Tetragonal Fe6Zn2BN from first principles

Fe6Zn2BN was derived from Mn6Zn2BN (P4/mmm; itself made from Mn3ZnC by substitution) by replacing Mn by Fe.

Structure relaxed by PBE in a DFT program. Also run on that structure: the hybrid HSE06 and r2SCAN. Relaxed separately: the machine-learned potential MACE-MPA-0.

Computing times, on virtual CPUs of a shared Intel Xeon (Granite Rapids) server
Method | k-points | One run
PBE | 8×8×4 | 81 s on 2 CPUs
r2SCAN | 8×8×4 | 3.4 min on 2 CPUs
HSE06 | 5×5×2 | 7.4 min on 4 CPUs
MACE-MPA-0 | n/a | under 1 s on 1 CPU
One run is the wall time to compute the 10-atom cell from scratch, at fixed geometry with those k-points, plus any analysis of its bands, orbitals and charges, which differs between methods.

The density of states is a broadened average over interpolated bands, and can be 20% or more from the value at the Fermi level itself. Bulk Fe6Zn2BN was computed with parallel spins. At its relaxed geometry under PBE, the lower of two antiparallel starts ends about 50 meV per magnetic atom higher, and no other order was tried.

The crystal is tetragonal (P4/mmm). Its primitive cell in POSCAR format:
Fe6Zn2BN
1.0
3.7904 0 0
0 3.7904 0
0 0 7.5858
B N Fe Zn
1 1 6 2
Direct
0.5 0.5 0
0.5 0.5 0.5
0.5 0.5 0.7437
0.5 0 0
0 0.5 0
0.5 0.5 0.2563
0.5 0 0.5
0 0.5 0.5
0 0 0.7554
0 0 0.2446

Formation energy (eV/atom): PBE gives −0.029, MACE-MPA-0 gives −0.065
Spin moment per atom (μB): PBE gives 0.88, HSE06 gives 1.53, r2SCAN gives 1.39
Volume per atom (Å³): PBE gives 10.90, MACE-MPA-0 gives 11.06
Bulk modulus (GPa): MACE-MPA-0 gives 194
Density of states at E_F (states/eV per atom): PBE gives 0.90, r2SCAN gives 0.67

It has no band gap in PBE, and the states at the Fermi level are mainly Fe d.

At 0 K, MACE-MPA-0 finds no imaginary vibration in a supercell of 40 atoms.